Trigonal PbMg2Se2Te from first principles

This crystal was modelled from PbSn2Se2Te (P3m1; itself made from PbSn2Se3 by substitution) by replacing Sn by Mg.

VASP relaxed the cell in r2SCAN, with PBE PAW potentials (Mg, Se, Te, Pb_d), a 450 eV cutoff, Gaussian smearing of 0.1 eV. That geometry also served for the hybrid HSE06 (VASP). A copy was also relaxed with PBEsol (VASP) and the machine-learned potential PET-OMAD-S.

Computing times, on virtual CPUs of a shared Intel Xeon server
Method | k-points | One run
r2SCAN (VASP) | 10×10×4 | not given
r2SCAN (GPAW) | 10×10×4 | 3.6 min on 6 CPUs
PBEsol (VASP) | 10×10×4 | not given
rSCAN (GPAW) | 10×10×4 | 4.5 min on 4 CPUs
SCAN+rVV10 (VASP) | 10×10×4 | not given
B1WC (VASP) | 6×6×2 | not given
HSE06 (VASP) | 6×6×2 | not given
PET-OMAD-S | n/a | under 1 s on 1 CPU
One run is the wall time to compute the 6-atom cell from scratch, at fixed geometry with those k-points, plus any analysis of its bands, orbitals and charges, which differs between methods.

Spin-orbit coupling is left out of the properties listed below, though the crystal holds Pb and Te.

{"space_group": "P3m1 (No. 156)", "abc_angstrom": [4.109, 4.109, 10.336], "angles": [90, 90, 120], "sites": [["Se", "1c", 0.6667, 0.3333, 0.2061], ["Se", "1b", 0.3333, 0.6667, 0.4969], ["Mg", "1c", 0.6667, 0.3333, 0.637], ["Mg", "1a", 0, 0, 0.3397], ["Te", "1a", 0, 0, 0.8086], ["Pb", "1b", 0.3333, 0.6667, 0.0117]]}

Property | r2SCAN | HSE06 | PBEsol | PET-OMAD-S
Band gap (eV) | 1.01 | 1.14 | 0.56 | n/a
Formation energy (eV/atom) | −1.027 | n/a | −0.870 | −0.873
Volume per atom (Å³) | 25.19 | n/a | 24.64 | 24.56
Bulk modulus (GPa) | n/a | n/a | n/a | 53
Harmonic-mean electron mass (m_e) | 0.273 | n/a | 0.249 | n/a
Harmonic-mean hole mass (m_e) | 0.38 | n/a | 0.33 | n/a

In r2SCAN the gap is indirect; the valence edge is mainly Se p and Te p; the conduction edge is mainly Pb p and Mg s.

At 0 K, PET-OMAD-S finds no imaginary vibration in a supercell of 24 atoms.